Computed properties of Cs3AgSn3Se8 (P4/nbm)

Cs3AgSn3Se8 was built from Rb3AgSn3Se8 (P4/nbm) by replacing Rb by Cs.

How was it computed?
VASP relaxed the cell in PBEsol, with PBE PAW potentials (Se, Ag, Sn_d, Cs_sv), a 450 eV cutoff, Gaussian smearing of 0.02 eV. That geometry also served for the hybrid HSE06@PBE (GPAW) and rSCAN (VASP). A copy was also relaxed with the machine-learned potential PET-OMAD-S.

Computing times, on virtual CPUs of a shared server
Method | k-points | One run
PBEsol (VASP) | 3×3×2 | not given
rSCAN (VASP) | 3×3×2 | not given
HSE06@PBE (GPAW) | 2×2×1 | 2.7 min on 16 CPUs
PET-OMAD-S | n/a | under 1 s on 1 CPU
One run is the wall time to compute the 30-atom cell from scratch, at fixed geometry with those k-points, plus any analysis of its bands, orbitals and charges, which differs between methods.

Where are the atoms?
Tetragonal, P4/nbm (No. 125, origin choice 1), with a = 8.668 Å, c = 13.508 Å
Se 8m (0.332, 0.168, 0.3634), 8m (0.156, 0.344, 0.1242)
Cs 4g (0, 0, 0.2213), 2b (0, 0, 1/2)
Ag 2d (0, 1/2, 1/2)
Sn 4h (0, 1/2, 0.2593), 2c (0, 1/2, 0)

What is known of its stability?
At 0 K, PET-OMAD-S finds almost no stiffness against one strain.

What does the calculation predict?
Property | Method and value
Band gap (eV) | PBEsol gives 1.14, HSE06@PBE gives 2.12, rSCAN gives 1.43
Formation energy (eV/atom) | PBEsol gives −0.655, PET-OMAD-S gives −0.654
Volume per atom (Å³) | PBEsol gives 33.83, PET-OMAD-S gives 33.57
Harmonic-mean electron mass (m_e) | PBEsol gives 0.484, rSCAN gives 0.554
Harmonic-mean hole mass (m_e) | PBEsol gives 0.99, rSCAN gives 1.23

In PBEsol the gap is direct; the valence edge is mainly Se p and Ag d; the conduction edge is mainly Se p and Sn s.